Relaxed structures: AgTi7

In AgTi7, every Ag atom was replaced by Rh, Ir or Pt. Each began in the structure of AgTi7, and the atoms and the lattice relaxed within its symmetry.

AgTi7 (Fm-3m), relaxed in rMS-RPBEl (VASP):
{"group": "Fm-3m", "cell": {"a": 8.221}, "sites": [["Ag", "4a", 0, 0, 0], ["Ti", "4b", 0, 0, 0.5], ["Ti", "24d", 0, 0.25, 0.25]]}

RhTi7 (Fm-3m), unstable to distortion according to a learned potential, relaxed in PBEsol (GPAW):
{"group": "Fm-3m", "cell": {"a": 8.006}, "sites": [["Rh", "4a", 0, 0, 0], ["Ti", "4b", 0, 0, 0.5], ["Ti", "24d", 0, 0.25, 0.25]]}

RhTi7 (Fm-3m), unstable to distortion according to a learned potential, relaxed in rMS-RPBEl (VASP):
{"group": "Fm-3m", "cell": {"a": 8.115}, "sites": [["Rh", "4a", 0, 0, 0], ["Ti", "4b", 0, 0, 0.5], ["Ti", "24d", 0, 0.25, 0.25]]}

IrTi7 (Fm-3m), unstable to distortion according to a learned potential, relaxed in PBEsol (GPAW):
{"group": "Fm-3m", "cell": {"a": 7.996}, "sites": [["Ir", "4a", 0, 0, 0], ["Ti", "4b", 0, 0, 0.5], ["Ti", "24d", 0, 0.25, 0.25]]}

IrTi7 (Fm-3m), unstable to distortion according to a learned potential, relaxed in rMS-RPBEl (VASP):
{"group": "Fm-3m", "cell": {"a": 8.099}, "sites": [["Ir", "4a", 0, 0, 0], ["Ti", "4b", 0, 0, 0.5], ["Ti", "24d", 0, 0.25, 0.25]]}

PtTi7 (Fm-3m), unstable to distortion according to a learned potential, relaxed in PBEsol (GPAW):
{"group": "Fm-3m", "cell": {"a": 8.03}, "sites": [["Pt", "4a", 0, 0, 0], ["Ti", "4b", 0, 0, 0.5], ["Ti", "24d", 0, 0.25, 0.25]]}

PtTi7 (Fm-3m), unstable to distortion according to a learned potential, relaxed in rMS-RPBEl (VASP):
{"group": "Fm-3m", "cell": {"a": 8.132}, "sites": [["Pt", "4a", 0, 0, 0], ["Ti", "4b", 0, 0, 0.5], ["Ti", "24d", 0, 0.25, 0.25]]}
